Relaxed structures: La2YScO6

In La2YScO6, every Y atom was replaced by Al or Lu. Each began in the structure of La2YScO6, and the atoms and the lattice relaxed within its symmetry.

La2YScO6 (P-6m2), relaxed in r2SCAN+D3(BJ)-ATM:
{"group": "P-6m2", "cell": {"a": 6.056, "c": 6.162}, "sites": [["La", "1c", "1/3", "2/3", 0], ["La", "1d", "1/3", "2/3", 0.5], ["O", "6n", 0.1551, 0.3103, 0.243], ["Sc", "1a", 0, 0, 0], ["Y", "1b", 0, 0, 0.5]]}

La2ScAlO6 (P-6m2), unstable to distortion according to a learned potential, relaxed in r2SCAN:
{"group": "P-6m2", "cell": {"a": 5.892, "c": 5.866}, "sites": [["Al", "1b", 0, 0, 0.5], ["La", "1c", "1/3", "2/3", 0], ["La", "1d", "1/3", "2/3", 0.5], ["O", "6n", 0.1469, 0.2938, 0.2591], ["Sc", "1a", 0, 0, 0]]}

La2ScAlO6 (P-6m2), unstable to distortion according to a learned potential, relaxed in r2SCAN+D3(BJ)-ATM:
{"group": "P-6m2", "cell": {"a": 5.879, "c": 5.857}, "sites": [["Al", "1b", 0, 0, 0.5], ["La", "1c", "1/3", "2/3", 0], ["La", "1d", "1/3", "2/3", 0.5], ["O", "6n", 0.1469, 0.2937, 0.2592], ["Sc", "1a", 0, 0, 0]]}

La2LuScO6 (P-6m2), relaxed in r2SCAN:
{"group": "P-6m2", "cell": {"a": 6.041, "c": 6.115}, "sites": [["La", "1c", "1/3", "2/3", 0], ["La", "1d", "1/3", "2/3", 0.5], ["Lu", "1b", 0, 0, 0.5], ["O", "6n", 0.1539, 0.3079, 0.2456], ["Sc", "1a", 0, 0, 0]]}

La2LuScO6 (P-6m2), relaxed in r2SCAN+D3(BJ)-ATM:
{"group": "P-6m2", "cell": {"a": 6.027, "c": 6.108}, "sites": [["La", "1c", "1/3", "2/3", 0], ["La", "1d", "1/3", "2/3", 0.5], ["Lu", "1b", 0, 0, 0.5], ["O", "6n", 0.1539, 0.3078, 0.2455], ["Sc", "1a", 0, 0, 0]]}
